Computed properties of Sc3Rh2Zn (P4/mmm)

This crystal was built from Sc3Pd2Zn (P4/mmm) by replacing Pd by Ni, then replacing Ni by Rh.

The geometry is from PBEsol (our DFT code, 420 eV cutoff) under symmetry constraints. Values from the hybrid HSE06 (our DFT code), the machine-learned potential MACE-MPA-0 and r2SCAN (our DFT code) follow a separate relaxation.

Computing times, on virtual CPUs of a shared AMD EPYC server
Method | k-points | One run
PBEsol (our DFT code) | 13×13×4 | 36 s on 1 CPU
r2SCAN (our DFT code) | 13×13×4 | 24 s on 1 CPU
MS-PBEl (VASP) | 13×13×4 | not given
HSE06 (our DFT code) | 11×11×3 | 35 s on 4 CPUs
MACE-MPA-0 | n/a | under 1 s on 1 CPU
PBEsol+DMFT (w2dynamics) | 14×14×4 | not given
One run is the wall time to compute the 6-atom cell from scratch, at fixed geometry with those k-points, plus any analysis of its bands, orbitals and charges, which differs between methods. DMFT's k-points and times are for primitive cells, which can have fewer atoms, and one run covers its bands and all the iterations of its loop.

HSE06 tends to make a metal's bands too wide and its moments too large, so a GGA is often nearer to measurement. The density of states is a broadened average over interpolated bands, and can be 20% or more from the value at the Fermi level itself.

The crystal is tetragonal (P4/mmm). Its primitive cell in extended XYZ format, in Å:
6
Lattice="0 0 3.1923 -3.1923 0 0 0 -9.8868 0" pbc="T T T"
Sc 0 0 0
Sc 0 -3.194 0
Sc 0 -6.693 0
Zn -1.596 -4.943 1.596
Rh -1.596 -1.621 1.596
Rh -1.596 -8.266 1.596

Property | Method and value
Formation energy (eV/atom) | PBEsol gives −0.794, HSE06 gives −0.972, MACE-MPA-0 gives −0.802, r2SCAN gives −0.867
Volume per atom (Å³) | PBEsol gives 16.79, HSE06 gives 17.26, MACE-MPA-0 gives 17.41, r2SCAN gives 17.20
Bulk modulus (GPa) | PBEsol gives 120, HSE06 gives 115, MACE-MPA-0 gives 97, r2SCAN gives 116
Density of states at E_F (states/eV per atom) | PBEsol gives 0.48, HSE06 gives 0.33, r2SCAN gives 0.42
Shear modulus (GPa) | PBEsol gives 53, HSE06 gives 59, MACE-MPA-0 gives 44, r2SCAN gives 54
Debye temperature from elasticity (K) | PBEsol gives 367, HSE06 gives 387, MACE-MPA-0 gives 336, r2SCAN gives 370

It has no band gap in PBEsol, and the states at the Fermi level are mainly Sc d and Rh d. It has none in HSE06 either. Dynamical mean-field theory (PBEsol+DMFT in w2dynamics; U = 4.5 eV and J = 0.67 eV on Rh d) describes the paramagnet at 600 K. Such results depend on U and J. The paramagnet is a Fermi liquid. It has a mass enhancement of 1.0 and no large unscreened d moment.

At 0 K, PBEsol finds no imaginary vibration at the zone centre.